Relaxed structures: PbSe2

One point defect at a time was put into PbSe2: Se vacancy; Se-on-Pb antisite; Pb interstitial. The perfect cell has 24 atoms. Its lattice was held, and the atoms relaxed.

PbSe2 (Pnnm), relaxed in PBEsol (our DFT code):
{"group": "Pnnm", "cell": {"a": 5.666, "b": 7.336, "c": 4.458}, "sites": [["Pb", "2a", 0, 0, 0], ["Se", "4g", 0.1576, 0.6063, 0]]}

PbSe2 (Pnnm), relaxed in LDA (CP2K):
{"group": "Pnnm", "cell": {"a": 5.593, "b": 7.257, "c": 4.333}, "sites": [["Pb", "2a", 0, 0, 0], ["Se", "4g", 0.1577, 0.6102, 0]]}

A neutral Se vacancy in PbSe2 (Pnnm), 24-atom cell, relaxed in PBEsol (our DFT code):
23
Lattice="-5.6656 7.3363 0 -5.6656 -7.3363 0 -5.6656 0 8.917" pbc="T T T"
Se -6.309 -3.025 0
Pb -5.575 -0.289 0
Pb -11.132 0.068 0
Se -4.93 3.015 0
Se -6.577 4.741 0
Pb -8.395 -3.603 2.003
Se -7.588 0.72 2.082
Se -1.978 0.74 2.068
Se -9.405 -0.793 2.313
Pb -8.508 3.71 2.268
Se -3.723 -0.813 2.464
Se -10.431 -4.453 4.378
Pb -11.515 0.087 4.399
Se -6.625 4.374 4.374
Se -6.625 -2.962 4.543
Pb -5.85 0.087 4.518
Se -10.431 2.883 4.539
Se -9.389 -0.813 6.453
Pb -8.508 -3.627 6.649
Se -9.405 6.543 6.604
Se -13.254 0.72 6.834
Se -7.643 0.74 6.849
Pb -8.395 3.733 6.914

A neutral Se vacancy in PbSe2 (Pnnm), 24-atom cell, relaxed in r2SCAN (our DFT code):
23
Lattice="-5.7145 7.3995 0 -5.7145 -7.3995 0 -5.7145 0 9.0828" pbc="T T T"
Se -6.404 -3.053 0
Pb -5.67 -0.325 0
Pb -11.256 0.092 0
Se -4.962 3.111 0
Se -6.621 4.813 0
Pb -8.476 -3.617 2.032
Se -7.652 0.681 2.147
Se -2.005 0.721 2.139
Se -9.498 -0.796 2.315
Pb -8.536 3.759 2.337
Se -3.75 -0.836 2.5
Se -10.528 -4.482 4.487
Pb -11.597 0.089 4.47
Se -6.67 4.404 4.466
Se -6.67 -2.995 4.616
Pb -5.883 0.089 4.612
Se -10.528 2.918 4.596
Se -9.465 -0.836 6.583
Pb -8.536 -3.641 6.745
Se -9.498 6.604 6.768
Se -13.366 0.681 6.936
Se -7.719 0.721 6.944
Pb -8.476 3.782 7.05

A neutral Se vacancy in PbSe2 (Pnnm), 24-atom cell, relaxed in LDA (CP2K):
23
Lattice="-5.5925 7.257 0 -5.5925 -7.257 0 -5.5925 0 8.666" pbc="T T T"
Se -6.209 -2.979 0
Pb -5.479 -0.286 0
Pb -10.949 0.085 0
Se -4.862 2.961 0
Se -6.487 4.723 0
Pb -8.287 -3.567 1.968
Se -7.471 0.74 2.015
Se -1.943 0.759 1.999
Pb -8.441 3.665 2.141
Se -9.273 -0.8 2.251
Se -3.67 -0.824 2.41
Se -6.568 4.331 4.202
Se -10.306 -4.44 4.253
Pb -11.377 0.082 4.267
Pb -5.784 0.082 4.399
Se -10.306 2.817 4.413
Se -6.568 -2.926 4.464
Se -9.262 -0.824 6.256
Se -9.273 6.457 6.415
Pb -8.441 -3.592 6.525
Se -13.064 0.74 6.651
Se -7.536 0.759 6.667
Pb -8.287 3.69 6.698

A neutral Se-on-Pb antisite in PbSe2 (Pnnm), 24-atom cell, relaxed in PBEsol (our DFT code):
{"group": "C2/m", "cell": {"a": 11.331, "b": 17.834, "c": 9.269, "beta": 127.68}, "sites": [["Pb", "2b", 0, 0.5, 0], ["Pb", "4g", 0, 0.244, 0], ["Pb", "4h", 0, 0.1237, 0.5], ["Pb", "4h", 0, 0.3861, 0.5], ["Se", "2a", 0, 0, 0], ["Se", "4i", 0.2263, 0, 0.3704], ["Se", "4i", 0.2268, 0, 0.6322], ["Se", "8j", 0.102, 0.1125, 0.891], ["Se", "8j", 0.1342, 0.3735, 0.9043], ["Se", "8j", 0.2166, 0.2554, 0.5988]]}

A neutral Se-on-Pb antisite in PbSe2 (Pnnm), 24-atom cell, relaxed in LDA (CP2K):
{"group": "C2/m", "cell": {"a": 11.185, "b": 17.332, "c": 9.162, "beta": 127.62}, "sites": [["Pb", "2b", 0, 0.5, 0], ["Pb", "4g", 0, 0.2452, 0], ["Pb", "4h", 0, 0.1243, 0.5], ["Pb", "4h", 0, 0.3851, 0.5], ["Se", "2a", 0, 0, 0], ["Se", "4i", 0.2289, 0, 0.6324], ["Se", "4i", 0.2306, 0, 0.3691], ["Se", "8j", 0.1029, 0.1142, 0.8881], ["Se", "8j", 0.129, 0.3732, 0.8992], ["Se", "8j", 0.2191, 0.2545, 0.6036]]}

A neutral Pb interstitial in PbSe2 (Pnnm), 24-atom cell, relaxed in PBEsol (our DFT code):
25
Lattice="-5.6656 7.3363 0 -5.6656 -7.3363 0 -5.6656 0 8.917" pbc="T T T"
Se -6.577 -2.762 0.033
Pb -6.327 0.311 0.051
Se -4.659 2.729 0.099
Pb -10.991 -0.181 0.151
Pb -7.973 -4.003 2.229
Pb -3.954 -3.241 2.229
Se -9.142 -1.424 2.229
Se -2.07 -0.715 2.229
Se -4.068 0.605 2.229
Se -7.86 1.796 2.229
Pb -6.029 4.079 2.229
Pb -10.991 -0.181 4.308
Se -10.325 -4.608 4.359
Se -6.577 -2.762 4.426
Pb -6.327 0.311 4.408
Se -10.575 2.878 4.665
Se -11.543 -2.807 5.509
Se -13.162 0.908 6.299
Pb -8.534 -3.477 6.618
Se -15.031 -0.565 6.556
Se -9.366 -0.565 6.819
Pb -8.534 3.859 6.757
Se -7.496 0.908 7.077
Se -11.543 4.53 7.866
Se -10.575 -4.458 8.71

A neutral Pb interstitial in PbSe2 (Pnnm), 24-atom cell, relaxed in LDA (CP2K):
25
Lattice="-5.5925 7.257 0 -5.5925 -7.257 0 -5.5925 0 8.666" pbc="T T T"
Se -6.537 -2.688 0.014
Se -4.565 2.691 0.102
Pb -10.86 -0.195 0.173
Pb -7.853 -3.926 2.167
Se -9.005 -1.377 2.167
Se -2.01 -0.742 2.167
Se -3.997 0.595 2.167
Se -7.752 1.752 2.167
Pb -9.479 3.975 2.167
Pb -5.971 3.974 2.167
Se -10.157 -4.566 4.231
Pb -10.86 -0.195 4.16
Se -6.537 -2.688 4.319
Pb -6.175 0.306 4.375
Se -10.496 2.821 4.534
Se -11.389 -2.744 5.378
Se -13.009 0.933 6.053
Se -9.278 6.693 6.316
Pb -8.418 -3.428 6.49
Pb -8.418 3.829 6.509
Se -9.278 -0.564 6.683
Se -7.416 0.933 6.946
Se -11.389 4.513 7.621
Se -10.496 -4.436 8.465
Pb -11.767 0.306 8.624
